VMn7N2 (P4/mmm)

The starting structure is that of Mn4N (Pm-3m), with 1/8 of the Mn replaced by V in one ordered arrangement.

We optimised the atoms and lattice with plane-wave LDA, keeping the symmetry. For comparison we relaxed it with the machine-learned potential MACE-MPA-0.

Computing times, on virtual CPUs of a shared Intel Xeon (Granite Rapids) server
Method | k-points | One run
LDA | 7×7×9 | 1.7 min on 4 CPUs
r2SCAN | 7×7×9 | 3.8 min on 2 CPUs
MACE-MPA-0 | n/a | under 1 s on 1 CPU
One run is the wall time to compute the 10-atom cell from scratch, at fixed geometry with those k-points, plus any analysis of its bands, orbitals and charges, which differs between methods.

The formation energy's elemental references include antiferromagnetic fcc Mn. Bulk VMn7N2 was computed with parallel spins. At its relaxed geometry under LDA, the lower of two antiparallel starts ends about 35 meV per magnetic atom higher, and no other order was tried.

data_VMn7N2
_symmetry_space_group_name_H-M 'P4/mmm'
_symmetry_Int_Tables_number 123
_cell_length_a 5.144
_cell_length_b 5.144
_cell_length_c 3.738
_cell_angle_alpha 90
_cell_angle_beta 90
_cell_angle_gamma 90
loop_
_atom_site_label
_atom_site_fract_x
_atom_site_fract_y
_atom_site_fract_z
N1 0 0 0.5
N2 0.5 0.5 0.5
V1 0 0 0
Mn1 0 0.5 0
Mn2 0.2524 0.2524 0.5
Mn3 0.5 0.5 0

Property | Method and value
Formation energy (eV/atom) | MACE-MPA-0 gives −0.287
Volume per atom (Å³) | MACE-MPA-0 gives 10.73
Bulk modulus (GPa) | MACE-MPA-0 gives 150

At 0 K, MACE-MPA-0 finds no imaginary vibration in a supercell of 80 atoms.